Relaxed structures: MgMoO4

In MgMoO4, one Mo atom in 4 (site 1 of 2) was replaced by Cd, In or Hf. All runs used one cell of 24 atoms, in which the atoms and the lattice relaxed.

MgMoO4 (C2/m), relaxed in PBEsol (VASP):
{"group": "C2/m", "cell": {"a": 10.283, "b": 9.274, "c": 7.046, "beta": 107.17}, "sites": [["Mg", "4g", 0, 0.1791, 0], ["Mg", "4i", 0.2011, 0, 0.3576], ["Mo", "4h", 0, 0.249, 0.5], ["Mo", "4i", 0.2307, 0.5, 0.0951], ["O", "4i", 0.1402, 0, 0.0392], ["O", "4i", 0.199, 0, 0.6448], ["O", "8j", 0.042, 0.1525, 0.3032], ["O", "8j", 0.1342, 0.3441, 0.0278], ["O", "8j", 0.1417, 0.3557, 0.6087]]}

Cd substituting for Mo (site 1 of 2) in MgMoO4 (C2/m), 1 in 4, relaxed in PBEsol (VASP):
24
Lattice="5.4887 -4.6282 -0.0542 5.4887 4.6282 -0.0542 -2.1334 0 6.495" pbc="T T T"
Mg 5.489 -3.038 -0.054
Mg 5.489 2.967 -0.054
O 4.012 -1.64 -0.023
O 6.943 1.517 0.147
O 1.426 -0.003 0.156
Mo 7.821 0.022 0.295
O 3.739 -0.92 1.263
O 5.813 -2.96 1.861
O 7.871 -0.265 2.038
O 5.282 3.169 1.955
Mg 1.339 0.14 2.396
O 3.178 1.128 2.54
Cd 4.422 -2.478 3.193
Mo 4.422 2.172 3.193
O 5.666 1.128 3.847
Mg 7.505 0.14 3.99
O 0.973 -0.265 4.348
O 3.562 3.169 4.431
O 3.03 -2.96 4.525
O 5.105 -0.92 5.124
Mo 1.023 0.022 6.092
O 7.418 -0.003 6.231
O 1.901 1.517 6.24
O 4.832 -1.64 6.409

In substituting for Mo (site 1 of 2) in MgMoO4 (C2/m), 1 in 4, spin-polarized, relaxed in PBEsol (VASP):
24
Lattice="5.4708 -4.4589 -0.1251 5.4708 4.4589 -0.1251 -2.2472 0 6.7422" pbc="T T T"
Mg 5.471 -2.71 -0.125
Mg 5.471 2.913 -0.125
O 4.021 -1.297 -0.003
O 6.94 1.523 -0.011
O 1.435 0.039 0.22
Mo 7.845 0.066 0.32
O 5.585 -2.967 1.833
O 5.183 3.055 1.96
O 8.022 -0.059 2.069
Mg 1.308 0.03 2.475
O 3.13 1.063 2.54
O 2.594 -1.472 2.58
In 4.347 -2.28 3.246
Mo 4.347 2.116 3.246
O 6.101 -1.472 3.911
Mg 7.386 0.03 4.017
O 5.564 1.063 3.952
O 0.672 -0.059 4.423
O 3.511 3.055 4.532
O 3.11 -2.967 4.658
Mo 0.85 0.066 6.172
O 7.26 0.039 6.272
O 4.673 -1.297 6.495
O 1.754 1.523 6.503

Hf substituting for Mo (site 1 of 2) in MgMoO4 (C2/m), 1 in 4, spin-polarized, relaxed in PBEsol (VASP):
24
Lattice="5.1906 -4.6051 -0.2217 5.1906 4.6051 -0.2217 -2.2588 0 6.9325" pbc="T T T"
Mg 5.191 -2.836 -0.222
Mg 5.191 2.933 -0.222
O 6.588 1.474 -0.104
O 6.549 -1.352 0.106
O 1.394 -0.068 0.18
Mo 7.485 0.074 0.398
O 5.083 -3.216 1.667
O 4.903 3.118 1.895
O 7.787 0.259 2.167
Mg 1.225 -0.028 2.392
O 2.85 1.227 2.52
O 2.654 -1.353 2.753
Hf 4.061 -2.61 3.245
Mo 4.061 2.243 3.245
O 5.469 -1.353 3.736
O 5.272 1.227 3.969
Mg 6.898 -0.028 4.097
O 0.336 0.259 4.322
O 3.219 3.118 4.594
O 3.039 -3.216 4.822
Mo 0.638 0.074 6.091
O 6.728 -0.068 6.309
O 1.573 -1.352 6.384
O 1.535 1.474 6.594
